Relaxed structures: Mo

In pure Mo, every Mo atom was replaced by Ta or W. Each began in the structure of Mo, and the atoms and the lattice relaxed within its symmetry.

Mo (Fm-3m), unstable to distortion according to a learned potential, relaxed in optB88-vdW (CP2K):
{"group": "Fm-3m", "cell": {"a": 4.013}, "sites": [["Mo", "4a", 0, 0, 0]]}

Ta (Fm-3m), unstable to distortion according to a learned potential, relaxed in optB88-vdW (CP2K):
{"group": "Fm-3m", "cell": {"a": 4.213}, "sites": [["Ta", "4a", 0, 0, 0]]}

W (Fm-3m), unstable to distortion according to a learned potential, relaxed in optB88-vdW (CP2K):
{"group": "Fm-3m", "cell": {"a": 4.032}, "sites": [["W", "4a", 0, 0, 0]]}
